Relaxed structures: CPH6F

In a sheet of CPH6F, every C atom was replaced by Si or Ge. Each began in the structure of CPH6F, and the atoms and the in-plane lattice relaxed within its symmetry.

A sheet of CPH6F, unstable to distortion according to a learned potential, relaxed in PBEsol (GPAW):
9
Lattice="5.1879 0 0 -2.594 4.4929 0 0 0 15.5691" pbc="T T F"
H 0 1.961 6.441
H -0.895 3.512 6.441
H 0.895 3.512 6.441
C 0 2.995 6.817
P 0 2.995 8.645
F 2.594 1.498 9.04
H -1.242 2.278 9.011
H 1.242 2.278 9.011
H 0 4.43 9.011

A sheet of CPH6F, unstable to distortion according to a learned potential, relaxed in PBE+D3 (CP2K):
9
Lattice="5.2322 0 0 -2.6161 4.5313 0 0 0 15.5691" pbc="T T F"
H 0 1.989 6.448
H -0.894 3.537 6.448
H 0.894 3.537 6.448
C 0 3.021 6.821
P 0 3.021 8.65
F 2.616 1.51 8.994
H -1.227 2.312 9.016
H 1.227 2.312 9.016
H 0 4.438 9.016

A sheet of SiPH6F, unstable to distortion according to a learned potential, relaxed in PBEsol (GPAW):
9
Lattice="5.1083 0 0 -2.5541 4.4239 0 0 0 15.8196" pbc="T T F"
H 0 1.536 6.282
H -1.224 3.656 6.282
H 1.224 3.656 6.282
Si 0 2.949 6.781
P 0 2.949 9.02
H -1.255 2.225 9.399
H 1.255 2.225 9.399
H 0 4.398 9.399
F 2.554 1.475 9.589

A sheet of SiPH6F, unstable to distortion according to a learned potential, relaxed in PBE+D3 (CP2K):
9
Lattice="5.1809 0 0 -2.5904 4.4868 0 0 0 15.8196" pbc="T T F"
H 0 1.584 6.306
H -1.219 3.695 6.306
H 1.219 3.695 6.306
Si 0 2.991 6.795
P 0 2.991 9.037
H -1.241 2.275 9.402
H 1.241 2.275 9.402
H 0 4.424 9.402
F 2.59 1.496 9.477

A sheet of GePH6F, unstable to distortion according to a learned potential, relaxed in PBE+D3 (CP2K):
9
Lattice="5.1835 0 0 -2.5918 4.489 0 0 0 15.8736" pbc="T T F"
H 0 1.541 6.299
H -1.258 3.719 6.299
H 1.257 3.719 6.299
Ge 0 2.993 6.796
P 0 2.993 9.104
F 2.592 1.496 9.524
H -1.241 2.276 9.46
H 1.241 2.276 9.46
H 0 4.426 9.46
